BaSrHgAs2 (P3m1)

BaSrHgAs2 was derived from BaSrZnAs2 (P3m1; itself made from Sr2ZnP2 by substitution) by replacing Zn by Hg.

PBEsol: plane-wave DFT (VASP), gave the structure
PET-MAD-S 1.6: machine-learned potential, relaxed for itself

Computing times, on virtual CPUs of a shared server
Method | k-points | One run
PBEsol (VASP) | 10×10×4 | 90 s on 1 CPU
r2SCAN (VASP) | 10×10×4 | 6.7 min on 2 CPUs
HSE06+D3(BJ) (VASP) | 5×5×2 | 6.1 min on 4 CPUs
PET-MAD-S 1.6 | n/a | under 1 s on 1 CPU
One run is the wall time to compute the 5-atom cell from scratch, at fixed geometry with those k-points, plus any analysis of its bands, orbitals and charges, which differs between methods.

The density of states is a broadened average over interpolated bands, and can be 20% or more from the value at the Fermi level itself. The orbitals' densities at the program's own Fermi level add up to more than the PBEsol density of states. Two such values in three are over 10% too low, and some by half.

The crystal is trigonal (P3m1). Its primitive cell in extended XYZ format, in Å:
5
Lattice="4.6077 0 0 -2.3039 3.9904 0 0 0 8.1509" pbc="T T T"
Hg 0 0 7.649
As 0 0 4.363
As 2.304 1.33 0.174
Sr 0 2.66 5.855
Ba 0 2.66 2.335

Property | PBEsol | PET-MAD-S 1.6
Formation energy (eV/atom) | −0.797 | −0.950
Volume per atom (Å³) | 29.97 | 30.83
Bulk modulus (GPa) | 42 | 40
Density of states at E_F (states/eV per atom) | 0.10 | n/a
Shear modulus (GPa) | 18 | 19
Highest phonon at Γ (cm⁻¹) | 149 | 148

It has no band gap in PBEsol, and the states at the Fermi level are mainly As p.

At 0 K, PBEsol finds no imaginary vibration at the zone centre, though PET-MAD-S 1.6 finds a vibration that is very soft or unstable.